Relaxed structures: RbCl3

The amount of F in RbCl3 was varied, by putting it in place of one Cl atom (2-fold site) in cells of 64, 32 and 16 atoms. In each cell the atoms and the lattice relaxed.

RbCl3 (R-3m), relaxed in r2SCAN (our DFT code):
{"group": "R-3m", "cell": {"a": 5.389, "c": 20.977}, "sites": [["Cl", "3b", 0, 0, 0.5], ["Cl", "6c", 0, 0, 0.3904], ["Rb", "3a", 0, 0, 0]]}

RbCl3 (R-3m), relaxed in PBEsol (our DFT code):
{"group": "R-3m", "cell": {"a": 5.338, "c": 20.729}, "sites": [["Cl", "3b", 0, 0, 0.5], ["Cl", "6c", 0, 0, 0.39], ["Rb", "3a", 0, 0, 0]]}

RbCl3 (R-3m), relaxed in r2SCAN+rVV10 (our DFT code):
{"group": "R-3m", "cell": {"a": 5.32, "c": 20.845}, "sites": [["Cl", "3b", 0, 0, 0.5], ["Cl", "6c", 0, 0, 0.3898], ["Rb", "3a", 0, 0, 0]]}

RbCl3 (R-3m), relaxed in PBE0 (our DFT code):
{"group": "R-3m", "cell": {"a": 5.38, "c": 21.309}, "sites": [["Cl", "3b", 0, 0, 0.5], ["Cl", "6c", 0, 0, 0.3934], ["Rb", "3a", 0, 0, 0]]}

RbCl3 (R-3m), relaxed in PBEsol+D3 (SIESTA):
{"group": "R-3m", "cell": {"a": 5.386, "c": 19.979}, "sites": [["Cl", "3b", 0, 0, 0.5], ["Cl", "6c", 0, 0, 0.3851], ["Rb", "3a", 0, 0, 0]]}

F substituting for Cl (2-fold site) in RbCl3 (R-3m), 2.08% F, relaxed in r2SCAN (our DFT code):
{"group": "R-3m", "cell": {"a": 21.57, "c": 20.849}, "sites": [["Cl", "6c", 0, 0, 0.0973], ["Cl", "9e", 0, 0.5, 0], ["Cl", "18f", 0, 0.2509, 0], ["Cl", "18h", 0.0018, 0.5009, 0.8896], ["Cl", "18h", 0.0822, 0.1645, 0.7789], ["Cl", "18h", 0.0826, 0.1652, 0.6685], ["Cl", "18h", 0.0831, 0.1661, 0.5582], ["Cl", "36i", 0.0003, 0.2511, 0.8898], ["F", "3a", 0, 0, 0], ["Rb", "3b", 0, 0, 0.5], ["Rb", "9d", 0, 0.5, 0.5], ["Rb", "18g", 0, 0.2492, 0.5], ["Rb", "18h", 0.0828, 0.1656, 0.1613]]}

F substituting for Cl (2-fold site) in RbCl3 (R-3m), 2.08% F, relaxed in PBEsol (our DFT code):
{"group": "R-3m", "cell": {"a": 21.357, "c": 20.602}, "sites": [["Cl", "6c", 0, 0, 0.4021], ["Cl", "9d", 0, 0.5, 0.5], ["Cl", "18g", 0, 0.2509, 0.5], ["Cl", "18h", 0.0017, 0.5008, 0.3893], ["Cl", "18h", 0.0823, 0.1646, 0.2793], ["Cl", "18h", 0.0826, 0.1652, 0.1685], ["Cl", "18h", 0.083, 0.1661, 0.0578], ["Cl", "36i", 0.0002, 0.251, 0.3894], ["F", "3b", 0, 0, 0.5], ["Rb", "3a", 0, 0, 0], ["Rb", "9e", 0, 0.5, 0], ["Rb", "18f", 0, 0.2492, 0], ["Rb", "18h", 0.0828, 0.1656, 0.6614]]}

F substituting for Cl (2-fold site) in RbCl3 (R-3m), 2.08% F, relaxed in r2SCAN+rVV10 (our DFT code):
{"group": "R-3m", "cell": {"a": 21.292, "c": 20.715}, "sites": [["Cl", "6c", 0, 0, 0.0978], ["Cl", "9e", 0, 0.5, 0], ["Cl", "18f", 0, 0.2514, 0], ["Cl", "18h", 0.002, 0.501, 0.8891], ["Cl", "18h", 0.082, 0.1641, 0.7801], ["Cl", "18h", 0.0824, 0.1649, 0.6693], ["Cl", "18h", 0.0829, 0.1658, 0.5583], ["Cl", "36i", 0.0003, 0.2516, 0.8892], ["F", "3a", 0, 0, 0], ["Rb", "3b", 0, 0, 0.5], ["Rb", "9d", 0, 0.5, 0.5], ["Rb", "18g", 0, 0.2487, 0.5], ["Rb", "18h", 0.0829, 0.1659, 0.1602]]}

F substituting for Cl (2-fold site) in RbCl3 (R-3m), 2.08% F, relaxed in HSE06 (our DFT code):
{"group": "R-3m", "cell": {"a": 21.552, "c": 21.179}, "sites": [["Cl", "6c", 0, 0, 0.4054], ["Cl", "9d", 0, 0.5, 0.5], ["Cl", "18g", 0, 0.2507, 0.5], ["Cl", "18h", 0.0016, 0.5008, 0.3926], ["Cl", "18h", 0.0824, 0.1647, 0.2755], ["Cl", "18h", 0.0827, 0.1654, 0.1682], ["Cl", "18h", 0.0831, 0.1662, 0.0609], ["Cl", "36i", 0.0002, 0.2508, 0.3927], ["F", "3b", 0, 0, 0.5], ["Rb", "3a", 0, 0, 0], ["Rb", "9e", 0, 0.5, 0], ["Rb", "18f", 0, 0.2495, 0], ["Rb", "18h", 0.0827, 0.1655, 0.6621]]}

F substituting for Cl (2-fold site) in RbCl3 (R-3m), 2.08% F, relaxed in PBE0 (our DFT code):
{"group": "R-3m", "cell": {"a": 21.533, "c": 21.187}, "sites": [["Cl", "6c", 0, 0, 0.0945], ["Cl", "9e", 0, 0.5, 0], ["Cl", "18f", 0, 0.2505, 0], ["Cl", "18h", 0.0016, 0.5008, 0.8928], ["Cl", "18h", 0.0824, 0.1648, 0.7752], ["Cl", "18h", 0.0828, 0.1655, 0.6678], ["Cl", "18h", 0.0832, 0.1664, 0.5607], ["Cl", "36i", 0.0003, 0.2506, 0.8929], ["F", "3a", 0, 0, 0], ["Rb", "3b", 0, 0, 0.5], ["Rb", "9d", 0, 0.5, 0.5], ["Rb", "18g", 0, 0.2497, 0.5], ["Rb", "18h", 0.0827, 0.1653, 0.1623]]}

F substituting for Cl (2-fold site) in RbCl3 (R-3m), 2.08% F, relaxed in PBEsol+D3 (SIESTA):
{"group": "R-3m", "cell": {"a": 21.557, "c": 19.839}, "sites": [["Cl", "6c", 0, 0, 0.3981], ["Cl", "9d", 0, 0.5, 0.5], ["Cl", "18g", 0, 0.2514, 0.5], ["Cl", "18h", 0.0015, 0.5008, 0.3843], ["Cl", "18h", 0.0818, 0.1635, 0.2857], ["Cl", "18h", 0.0823, 0.1646, 0.1701], ["Cl", "18h", 0.0829, 0.1659, 0.0543], ["Cl", "36i", 0.0003, 0.2517, 0.3844], ["F", "3b", 0, 0, 0.5], ["Rb", "3a", 0, 0, 0], ["Rb", "9e", 0, 0.5, 0], ["Rb", "18f", 0, 0.2486, 0], ["Rb", "18h", 0.0832, 0.1664, 0.6585]]}

F substituting for Cl (2-fold site) in RbCl3 (R-3m), 4.17% F, relaxed in r2SCAN (our DFT code) (doubtful: the cells may differ in a second way, such as a distortion that only some of them made, so their differences needn't come from the stated change):
{"group": "R-3m", "cell": {"a": 10.65, "c": 41.155}, "sites": [["Cl", "3b", 0, 0, 0.5], ["Cl", "6c", 0, 0, 0.0492], ["Cl", "6c", 0, 0, 0.4441], ["Cl", "9d", 0, 0.5, 0.5], ["Cl", "9e", 0, 0.5, 0], ["Cl", "18h", 0.0264, 0.5132, 0.5555], ["Cl", "18h", 0.0308, 0.5154, 0.9445], ["F", "3a", 0, 0, 0], ["Rb", "6c", 0, 0, 0.2313], ["Rb", "18h", 0.0057, 0.5029, 0.2577]]}

F substituting for Cl (2-fold site) in RbCl3 (R-3m), 4.17% F, relaxed in PBEsol (our DFT code):
{"group": "R-3m", "cell": {"a": 10.676, "c": 40.925}, "sites": [["Cl", "3b", 0, 0, 0.5], ["Cl", "6c", 0, 0, 0.0493], ["Cl", "6c", 0, 0, 0.4442], ["Cl", "9d", 0, 0.5, 0.5], ["Cl", "9e", 0, 0.5, 0], ["Cl", "18h", 0.0051, 0.5026, 0.9443], ["Cl", "18h", 0.0069, 0.5035, 0.5557], ["F", "3a", 0, 0, 0], ["Rb", "6c", 0, 0, 0.2466], ["Rb", "18h", 0.001, 0.5005, 0.7475]]}

F substituting for Cl (2-fold site) in RbCl3 (R-3m), 4.17% F, relaxed in r2SCAN+rVV10 (our DFT code) (doubtful: the cells may differ in a second way, such as a distortion that only some of them made, so their differences needn't come from the stated change):
{"group": "R-3m", "cell": {"a": 10.206, "c": 40.692}, "sites": [["Cl", "3a", 0, 0, 0], ["Cl", "6c", 0, 0, 0.0564], ["Cl", "6c", 0, 0, 0.4503], ["Cl", "9d", 0, 0.5, 0.5], ["Cl", "9e", 0, 0.5, 0], ["Cl", "18h", 0.0446, 0.5223, 0.0556], ["Cl", "18h", 0.0614, 0.5307, 0.4451], ["F", "3b", 0, 0, 0.5], ["Rb", "6c", 0, 0, 0.2808], ["Rb", "18h", 0.0147, 0.5074, 0.7636]]}

F substituting for Cl (2-fold site) in RbCl3 (R-3m), 4.17% F, relaxed in PBE0 (our DFT code):
{"group": "R-3m", "cell": {"a": 10.774, "c": 42.098}, "sites": [["Cl", "3a", 0, 0, 0], ["Cl", "6c", 0, 0, 0.054], ["Cl", "6c", 0, 0, 0.4525], ["Cl", "9d", 0, 0.5, 0.5], ["Cl", "9e", 0, 0.5, 0], ["Cl", "18h", 0.007, 0.5035, 0.4461], ["Cl", "18h", 0.0088, 0.5044, 0.0539], ["F", "3b", 0, 0, 0.5], ["Rb", "6c", 0, 0, 0.2545], ["Rb", "18h", 0.0005, 0.5002, 0.2473]]}

F substituting for Cl (2-fold site) in RbCl3 (R-3m), 4.17% F, relaxed in PBEsol+D3 (SIESTA) (doubtful: the cells may differ in a second way, such as a distortion that only some of them made, so their differences needn't come from the stated change):
{"group": "R-3m", "cell": {"a": 10.249, "c": 39.604}, "sites": [["Cl", "3b", 0, 0, 0.5], ["Cl", "6c", 0, 0, 0.0512], ["Cl", "6c", 0, 0, 0.442], ["Cl", "9d", 0, 0.5, 0.5], ["Cl", "9e", 0, 0.5, 0], ["Cl", "18h", 0.0454, 0.5227, 0.5571], ["Cl", "18h", 0.0632, 0.5316, 0.9437], ["F", "3a", 0, 0, 0], ["Rb", "6c", 0, 0, 0.2151], ["Rb", "18h", 0.0164, 0.5082, 0.2665]]}

F substituting for Cl (2-fold site) in RbCl3 (R-3m), 8.33% F, relaxed in r2SCAN (our DFT code):
{"group": "R-3m", "cell": {"a": 10.818, "c": 20.445}, "sites": [["Cl", "6c", 0, 0, 0.0994], ["Cl", "9e", 0, 0.5, 0], ["Cl", "18h", 0.0023, 0.5011, 0.8876], ["F", "3a", 0, 0, 0], ["Rb", "3b", 0, 0, 0.5], ["Rb", "9d", 0, 0.5, 0.5]]}

F substituting for Cl (2-fold site) in RbCl3 (R-3m), 8.33% F, relaxed in PBEsol (our DFT code):
{"group": "R-3m", "cell": {"a": 10.706, "c": 20.207}, "sites": [["Cl", "6c", 0, 0, 0.0999], ["Cl", "9e", 0, 0.5, 0], ["Cl", "18h", 0.0021, 0.5011, 0.8873], ["F", "3a", 0, 0, 0], ["Rb", "3b", 0, 0, 0.5], ["Rb", "9d", 0, 0.5, 0.5]]}

F substituting for Cl (2-fold site) in RbCl3 (R-3m), 8.33% F, relaxed in LDA (GPAW):
{"group": "R-3m", "cell": {"a": 10.437, "c": 19.55}, "sites": [["Cl", "6c", 0, 0, 0.1024], ["Cl", "9e", 0, 0.5, 0], ["Cl", "18h", 0.0022, 0.5011, 0.8841], ["F", "3a", 0, 0, 0], ["Rb", "3b", 0, 0, 0.5], ["Rb", "9d", 0, 0.5, 0.5]]}

F substituting for Cl (2-fold site) in RbCl3 (R-3m), 8.33% F, relaxed in r2SCAN+rVV10 (our DFT code):
{"group": "R-3m", "cell": {"a": 10.694, "c": 20.279}, "sites": [["Cl", "6c", 0, 0, 0.1], ["Cl", "9e", 0, 0.5, 0], ["Cl", "18h", 0.0022, 0.5011, 0.8869], ["F", "3a", 0, 0, 0], ["Rb", "3b", 0, 0, 0.5], ["Rb", "9d", 0, 0.5, 0.5]]}

F substituting for Cl (2-fold site) in RbCl3 (R-3m), 8.33% F, relaxed in HSE06 (our DFT code):
{"group": "R-3m", "cell": {"a": 10.811, "c": 20.769}, "sites": [["Cl", "6c", 0, 0, 0.0966], ["Cl", "9e", 0, 0.5, 0], ["Cl", "18h", 0.0021, 0.5011, 0.8907], ["F", "3a", 0, 0, 0], ["Rb", "3b", 0, 0, 0.5], ["Rb", "9d", 0, 0.5, 0.5]]}

F substituting for Cl (2-fold site) in RbCl3 (R-3m), 8.33% F, relaxed in PBE0 (our DFT code):
{"group": "R-3m", "cell": {"a": 10.799, "c": 20.786}, "sites": [["Cl", "6c", 0, 0, 0.0964], ["Cl", "9e", 0, 0.5, 0], ["Cl", "18h", 0.0021, 0.501, 0.8908], ["F", "3a", 0, 0, 0], ["Rb", "3b", 0, 0, 0.5], ["Rb", "9d", 0, 0.5, 0.5]]}

F substituting for Cl (2-fold site) in RbCl3 (R-3m), 8.33% F, relaxed in PBEsol+D3 (SIESTA):
{"group": "R-3m", "cell": {"a": 10.817, "c": 19.429}, "sites": [["Cl", "6c", 0, 0, 0.1042], ["Cl", "9e", 0, 0.5, 0], ["Cl", "18h", 0.0033, 0.5016, 0.882], ["F", "3a", 0, 0, 0], ["Rb", "3b", 0, 0, 0.5], ["Rb", "9d", 0, 0.5, 0.5]]}
